Nb4Fe5Co3 (P63/mmc)

The starting structure is that of NbFe2 (P63/mmc), with the Fe on one of its sites replaced by Co.

VASP relaxed the atoms and the lattice in PBE, with PBE PAW potentials (Fe_pv, Co, Nb_pv), a 520 eV cutoff, Gaussian smearing of 0.1 eV and 7×7×2 k-points along the computed cell's own vectors. The spins are collinear and spin–orbit coupling is left out, so no moment has an orbital part. An atom's moment is the part within a sphere round it, so the atoms' moments needn't add up to the cell's. In a test, such moments on V to Ni lay typically 0.2 to 0.4 μB from measured ordered moments. In a test, a search of spin orders like the one below ended with antiparallel spins for three in four known antiferromagnets, and with parallel ones for seven in eight ferromagnets.

Computing times, on virtual CPUs of a shared Intel Xeon server
Method | k-points | Work | Runs | Total CPU time
PBE (VASP) | 7×7×2 | 1 cell of 24 atoms, relaxed | 5 | 26 h
A total includes any relaxation, mostly from another method's geometry, and further runs for band edges, spin states, other properties or references, whose cells and meshes can differ.

The PBE formation energy is against the pure elements, each relaxed by the same method, and has no fitted corrections. In a test on known compounds, such values lay typically 0.05 eV per atom from measured enthalpies, and over 0.18 in one case of ten. It doesn't show whether the crystal is stable against other compounds.

The crystal is hexagonal, P63/mmc (No. 194), with a = 4.810 Å, c = 15.556 Å. These and the sites are of the conventional cell, and the computed one has 24 atoms.

Element | Site | Position | Spin moment in PBE (μB)
Fe | 4f | 1/3, 2/3, 0.1253 | 1.40
Fe | 6h | 0.1643, 0.3285, 1/4 | 1.46
Co | 6g | 0, 1/2, 0 | 0.26
Nb | 4e | 0, 0, 0.0925 | −0.20
Nb | 4f | 2/3, 1/3, 0.1535 | −0.31

Net spin moment of the 24-atom cell: PBE gives 13.57 μB
Formation energy: PBE gives −0.149 eV/atom
Volume: PBE gives 12.99 Å³ per atom

In PBE the state given has parallel spins, and no gap or one of under 0.1 eV. Its spins started with sizes of 3 μB on Fe and 2.5 μB on Co. The crystal was first relaxed from a start with parallel spins, and two other patterns of signs were then tried at that geometry. The first state is the one given. The nearest other had antiparallel spins that cancel, and lay 12 meV per atom of Fe above it. An order that wasn't tried may lie lower. The relaxation kept the symmetry of the atoms and their starting spins. Any distortions of under 0.02 Å were then averaged out.